Relaxed structures: HfTiO4

In HfTiO4, every Hf atom was replaced by Ge or Zr. Each began in the structure of HfTiO4, and the atoms and the lattice relaxed within its symmetry.

ZrTiO4 (P-421m), relaxed in PBE (VASP):
{"group": "P-42_1m", "cell": {"a": 4.775, "c": 6.247}, "sites": [["O", "4e", 0.1899, 0.6899, 0.3609], ["O", "4e", 0.198, 0.698, 0.8899], ["Ti", "2c", 0, 0.5, 0.1167], ["Zr", "2c", 0, 0.5, 0.6276]]}

GeTiO4 (P-421m), held on the lattice of HfTiO4, relaxed in PBE (VASP):
{"group": "P-42_1m", "cell": {"a": 4.755, "c": 6.201}, "sites": [["Ge", "2c", 0, 0.5, 0.6251], ["O", "4e", 0.1866, 0.6866, 0.8694], ["O", "4e", 0.1895, 0.6895, 0.3782], ["Ti", "2c", 0, 0.5, 0.1284]]}
